Relaxed structures: TaNbFe4Pt2

In TaNbFe4Pt2, the spins of the Fe atoms were started parallel, alternating in sign from one plane of Fe to the next, or absent. The atoms, the lattice and the sizes of the moments relaxed in each state.

TaNbFe4Pt2 (P4/mmm), spins ferromagnetic, relaxed in r2SCAN (VASP):
{"group": "P4/mmm", "cell": {"a": 3.842, "c": 14.943}, "sites": [["Fe", "2e", 0, 0.5, 0.5], ["Fe", "2f", 0, 0.5, 0], ["Fe", "4i", 0, 0.5, 0.2503], ["Nb", "2g", 0, 0, 0.1254], ["Pt", "2h", 0.5, 0.5, 0.1254], ["Pt", "2h", 0.5, 0.5, 0.3754], ["Ta", "2g", 0, 0, 0.3755]]}

TaNbFe4Pt2 (P4/mmm), spins ferromagnetic, relaxed in PBEsol (VASP):
{"group": "P4/mmm", "cell": {"a": 3.806, "c": 14.645}, "sites": [["Fe", "2e", 0, 0.5, 0.5], ["Fe", "2f", 0, 0.5, 0], ["Fe", "4i", 0, 0.5, 0.2498], ["Nb", "2g", 0, 0, 0.1254], ["Pt", "2h", 0.5, 0.5, 0.1251], ["Pt", "2h", 0.5, 0.5, 0.3751], ["Ta", "2g", 0, 0, 0.3754]]}

TaNbFe4Pt2 (P4/mmm), no spin, relaxed in r2SCAN (VASP):
{"group": "P4/mmm", "cell": {"a": 3.801, "c": 14.532}, "sites": [["Fe", "2e", 0, 0.5, 0.5], ["Fe", "2f", 0, 0.5, 0], ["Fe", "4i", 0, 0.5, 0.2498], ["Nb", "2g", 0, 0, 0.1251], ["Pt", "2h", 0.5, 0.5, 0.125], ["Pt", "2h", 0.5, 0.5, 0.375], ["Ta", "2g", 0, 0, 0.3751]]}

TaNbFe4Pt2 (P4/mmm), no spin, relaxed in PBEsol (VASP):
{"group": "P4/mmm", "cell": {"a": 3.789, "c": 14.375}, "sites": [["Fe", "2e", 0, 0.5, 0.5], ["Fe", "2f", 0, 0.5, 0], ["Fe", "4i", 0, 0.5, 0.2497], ["Nb", "2g", 0, 0, 0.1251], ["Pt", "2h", 0.5, 0.5, 0.125], ["Pt", "2h", 0.5, 0.5, 0.375], ["Ta", "2g", 0, 0, 0.3751]]}
